Relaxed structures: HgAs2

Films of HgAs2 with (11-20) faces were cut to different thicknesses. Each has the bulk's composition, and bare surfaces. The in-plane lattice was held at the bulk's, and all atoms relaxed.

HgAs2 (P-3m1), relaxed in PBEsol (VASP):
{"group": "P-3m1", "cell": {"a": 3.701, "c": 5.654}, "sites": [["As", "2d", "1/3", "2/3", 0.3775], ["Hg", "1a", 0, 0, 0]]}

The (11-20) surface of HgAs2 (P-3m1), 5.5 Å film, relaxed in PBEsol (VASP):
9
Lattice="5.6638 0 0 0 6.4072 0 0 0 16.6991" pbc="T T F"
Hg 0 3.204 6.441
As 3.651 0.896 6.681
As 2.013 5.511 6.681
Hg 0 0 8.35
As 2.276 2.094 8.35
As 3.388 4.313 8.35
As 3.651 0.896 10.018
As 2.013 5.511 10.018
Hg 0 3.204 10.258

The (11-20) surface of HgAs2 (P-3m1), 7.4 Å film, relaxed in PBEsol (VASP):
12
Lattice="5.6638 0 0 0 6.4072 0 0 0 18.5486" pbc="T T F"
Hg 0 3.204 6.051
As 3.446 1.082 6.444
As 2.217 5.325 6.444
Hg 0 0 7.267
As 2.224 2.096 8.321
As 3.44 4.311 8.321
As 3.44 1.108 10.228
As 2.224 5.299 10.228
Hg 0 3.204 11.282
As 2.217 2.121 12.105
As 3.446 4.286 12.105
Hg 0 0 12.498

The (11-20) surface of HgAs2 (P-3m1), 9.2 Å film, relaxed in PBEsol (VASP):
15
Lattice="5.6638 0 0 0 6.4072 0 0 0 20.3981" pbc="T T F"
As 3.437 1.09 6.364
As 2.227 5.317 6.364
Hg 0 3.204 6.689
Hg 0 0 7.005
As 2.437 2.013 8.426
As 3.227 4.394 8.426
As 3.965 1.229 10.199
Hg 0 3.204 10.199
As 1.698 5.178 10.199
As 2.437 2.013 11.972
As 3.227 4.394 11.972
Hg 0 0 13.393
Hg 0 3.204 13.709
As 3.437 1.09 14.034
As 2.227 5.317 14.034

The (11-20) surface of HgAs2 (P-3m1), 11.1 Å film, relaxed in PBEsol (VASP):
18
Lattice="5.6638 0 0 0 6.4072 0 0 0 22.2477" pbc="T T F"
As 3.443 1.085 6.363
Hg 0 3.204 6.42
As 2.22 5.323 6.363
Hg 0 0 7.137
As 2.274 2.079 8.295
As 3.39 4.328 8.295
Hg 0 3.204 10.149
As 3.532 1.086 10.237
As 2.132 5.321 10.237
As 2.132 2.118 12.01
As 3.532 4.29 12.01
Hg 0 0 12.099
As 3.39 1.124 13.953
As 2.274 5.283 13.953
Hg 0 3.204 15.111
Hg 0 0 15.828
As 2.22 2.119 15.885
As 3.443 4.288 15.885
